Computed properties of MgGaBSe2STe (P1)

This crystal was derived from MgGaAlSe3Te (P1) by replacing 33.3% of the Se by S in an ordered pattern, then replacing Al by B.

We optimised the atoms and lattice with plane-wave HSE06 in VASP. For comparison we relaxed it with r2SCAN (VASP) and the machine-learned potential PET-MAD-S 1.6.

Computing times, on virtual CPUs of a shared Intel Xeon server
Method | k-points | One run
HSE06 (VASP) | 3×3×3 | 5.6 min on 6 CPUs
r2SCAN (VASP) | 5×5×5 | 4.5 min on 2 CPUs
revTPSS (VASP) | 5×5×5 | 7.4 min on 1 CPU
PET-MAD-S 1.6 | n/a | under 1 s on 1 CPU
One run is the wall time to compute the 7-atom cell from scratch, at fixed geometry with those k-points, plus any analysis of its bands, orbitals and charges, which differs between methods. Semilocal runs correct the energies, forces and stresses of HSE06 (VASP) for a coarse k-mesh, and a single run's time leaves them out.

Spin-orbit coupling is left out of the properties listed below, though the crystal holds Te. The formation energy's elemental references include the S8 molecule. The HSE06 k-mesh is coarse, which can put its gap about 0.05 eV off.

data_MgGaBSe2STe
_symmetry_space_group_name_H-M 'P1'
_symmetry_Int_Tables_number 1
_cell_length_a 5.789
_cell_length_b 6.044
_cell_length_c 6.229
_cell_angle_alpha 115.76
_cell_angle_beta 117.33
_cell_angle_gamma 91.27
loop_
_atom_site_label
_atom_site_fract_x
_atom_site_fract_y
_atom_site_fract_z
Mg1 0.9804 0.9919 0.9684
B1 0.7976 0.2575 0.5304
Ga1 0.5173 0.4859 0.0106
S1 0.1069 0.1742 0.7388
Se1 0.6509 0.5448 0.7178
Se2 0.8803 0.3652 0.2956
Te1 0.4486 0.908 0.316

Mg has 1 S at 2.47, 2 Se at 2.59 to 2.60 and 1 Te at 2.81 Å; Ga has 1 S at 2.32, 2 Se at 2.42 to 2.43 and 1 Te at 2.61 Å; B has 1 S at 1.90, 2 Se at 2.06 to 2.08 and 1 Te at 2.28 Å.

Property | Method and value
Band gap (eV) | HSE06 gives 2.97, r2SCAN gives 2.55
Formation energy (eV/atom) | HSE06 gives −0.641, r2SCAN gives −0.658, PET-MAD-S 1.6 gives −0.664
Volume per atom (Å³) | HSE06 gives 23.93, r2SCAN gives 23.98, PET-MAD-S 1.6 gives 24.05
Bulk modulus (GPa) | PET-MAD-S 1.6 gives 45

At 0 K, PET-MAD-S 1.6 finds no imaginary vibration in a supercell of 56 atoms.